Relaxed structures: Zr4AlIn

The In and Al atoms of Zr4AlIn were arranged in different patterns on the sites that they share. All patterns used one cell of 24 atoms with 8 of these sites, and the atoms and the lattice relaxed.

Zr4AlIn (Pm), relaxed in r2SCAN:
{"group": "Pm", "cell": {"a": 4.981, "b": 5.995, "c": 4.982, "beta": 119.93}, "sites": [["Al", "1b", 0.3335, 0.5, 0.6668], ["In", "1a", 0.6665, 0, 0.3333], ["Zr", "1a", 0.333, 0, 0.6668], ["Zr", "1b", 0.6671, 0.5, 0.3334], ["Zr", "2c", 0.9999, 0.2591, 0.9998]]}

Zr4AlIn (Pm), relaxed in PBEsol:
{"group": "Pm", "cell": {"a": 4.936, "b": 5.913, "c": 4.939, "beta": 119.95}, "sites": [["Al", "1b", 0.3334, 0.5, 0.6667], ["In", "1a", 0.6666, 0, 0.3333], ["Zr", "1a", 0.3334, 0, 0.6669], ["Zr", "1b", 0.6668, 0.5, 0.3333], ["Zr", "2c", 0.9999, 0.2579, 0.9999]]}

Zr4AlIn (Pmma), relaxed in r2SCAN:
{"group": "Pmma", "cell": {"a": 5.993, "b": 4.989, "c": 8.624}, "sites": [["Al", "2e", 0.25, 0, 0.3313], ["In", "2f", 0.25, 0.5, 0.8352], ["Zr", "2a", 0, 0, 0], ["Zr", "2d", 0, 0.5, 0.5], ["Zr", "2e", 0.25, 0, 0.6605], ["Zr", "2f", 0.25, 0.5, 0.1733]]}

Zr4AlIn (Pmma), relaxed in PBEsol:
{"group": "Pmma", "cell": {"a": 5.913, "b": 4.94, "c": 8.548}, "sites": [["Al", "2e", 0.25, 0, 0.3312], ["In", "2f", 0.25, 0.5, 0.8352], ["Zr", "2a", 0, 0, 0], ["Zr", "2d", 0, 0.5, 0.5], ["Zr", "2e", 0.25, 0, 0.6602], ["Zr", "2f", 0.25, 0.5, 0.1734]]}

Zr4AlIn (Cm), relaxed in PBEsol:
{"group": "Cm", "cell": {"a": 11.823, "b": 9.882, "c": 10.386, "beta": 124.64}, "sites": [["Al", "2a", 0.045, 0.5, 0.3322], ["Al", "2a", 0.4614, 0, 0.6649], ["Al", "4b", 0.2123, 0.249, 0.1671], ["In", "2a", 0.0439, 0, 0.3332], ["In", "2a", 0.4642, 0.5, 0.6677], ["In", "4b", 0.2958, 0.2515, 0.8336], ["Zr", "2a", 0.0064, 0.5, 0.0032], ["Zr", "2a", 0.0075, 0, 0.0039], ["Zr", "2a", 0.2044, 0.5, 0.6591], ["Zr", "2a", 0.2185, 0, 0.6678], ["Zr", "2a", 0.2534, 0.5, 0.0002], ["Zr", "2a", 0.2555, 0, 0.0069], ["Zr", "2a", 0.2881, 0.5, 0.3277], ["Zr", "2a", 0.2984, 0, 0.3332], ["Zr", "4b", 0.047, 0.255, 0.8361], ["Zr", "4b", 0.2548, 0.2505, 0.4966], ["Zr", "4b", 0.4639, 0.2456, 0.1699], ["Zr", "4b", 0.4993, 0.245, 0.4964]]}

Zr4AlIn (Pmmn), relaxed in r2SCAN:
{"group": "Pmmn", "origin": 2, "cell": {"a": 4.987, "b": 5.998, "c": 8.618}, "sites": [["Al", "2a", 0.25, 0.25, 0.918], ["In", "2b", 0.25, 0.75, 0.583], ["Zr", "2a", 0.25, 0.25, 0.5896], ["Zr", "2b", 0.25, 0.75, 0.9215], ["Zr", "4e", 0.25, 0.0017, 0.2421]]}

Zr4AlIn (Pmmn), relaxed in PBEsol:
{"group": "Pmmn", "origin": 2, "cell": {"a": 4.94, "b": 5.917, "c": 8.538}, "sites": [["Al", "2a", 0.25, 0.25, 0.9184], ["In", "2b", 0.25, 0.75, 0.5832], ["Zr", "2a", 0.25, 0.25, 0.5901], ["Zr", "2b", 0.25, 0.75, 0.922], ["Zr", "4e", 0.25, 0.0024, 0.243]]}
